Relaxed structures: TiMoC2

One point defect at a time was put into TiMoC2: C vacancy; Ti vacancy; Mo-on-Ti antisite. The perfect cell has 28 atoms. Its lattice was held, and the atoms relaxed.

A neutral C vacancy in TiMoC2 (R-3m), 28-atom cell, relaxed in PBE (Quantum ESPRESSO):
{"group": "R3", "cell": {"a": 8.085, "c": 15.134}, "sites": [["C", "3a", 0, 0, 0.8216], ["C", "9b", 0.0474, 0.8105, 0.488], ["C", "9b", 0.0496, 0.8092, 0.9868], ["C", "9b", 0.1418, 0.4286, 0.8236], ["C", "9b", 0.1427, 0.4254, 0.3206], ["Mo", "3a", 0, 0, 0.0723], ["Mo", "9b", 0.0454, 0.8092, 0.7365], ["Mo", "9b", 0.1309, 0.414, 0.0758], ["Ti", "3a", 0, 0, 0.57], ["Ti", "9b", 0.046, 0.7972, 0.2338], ["Ti", "9b", 0.1404, 0.4293, 0.5736]]}

A neutral Ti vacancy in TiMoC2 (R-3m), 28-atom cell, relaxed in PBE (Quantum ESPRESSO):
{"group": "R-3", "cell": {"a": 8.085, "c": 15.134}, "sites": [["C", "6c", 0, 0, 0.25], ["C", "18f", 0.046, 0.8086, 0.4161], ["C", "18f", 0.0481, 0.8083, 0.9164], ["Mo", "3b", 0, 0, 0.5], ["Mo", "18f", 0.0594, 0.8275, 0.1612], ["Ti", "18f", 0.0519, 0.8093, 0.6694]]}

A neutral Mo-on-Ti antisite in TiMoC2 (R-3m), 28-atom cell, relaxed in PBE (Quantum ESPRESSO):
{"group": "R3", "cell": {"a": 8.085, "c": 15.134}, "sites": [["C", "3a", 0, 0, 0.2521], ["C", "3a", 0, 0, 0.7488], ["C", "9b", 0.046, 0.8097, 0.9176], ["C", "9b", 0.0461, 0.8085, 0.4152], ["C", "9b", 0.138, 0.4234, 0.7488], ["C", "9b", 0.1437, 0.4287, 0.2508], ["Mo", "3a", 0, 0, 0.0085], ["Mo", "3a", 0, 0, 0.4992], ["Mo", "9b", 0.0481, 0.8145, 0.1655], ["Mo", "9b", 0.1436, 0.4272, 0.4991], ["Ti", "9b", 0.0466, 0.81, 0.6676], ["Ti", "9b", 0.144, 0.4299, 0.9995]]}
